Relaxed structures: Li2PbSn

In Li2PbSn, every Sn atom was replaced by Al, Ga or In. Each began in the structure of Li2PbSn, and the atoms and the lattice relaxed within its symmetry.

Li2PbGa (P4/mmm), held on the lattice of Li2PbSn, relaxed in PBE (VASP):
{"group": "P4/mmm", "cell": {"a": 4.968, "c": 3.501}, "sites": [["Ga", "1a", 0, 0, 0], ["Li", "2e", 0, 0.5, 0.5], ["Pb", "1c", 0.5, 0.5, 0]]}
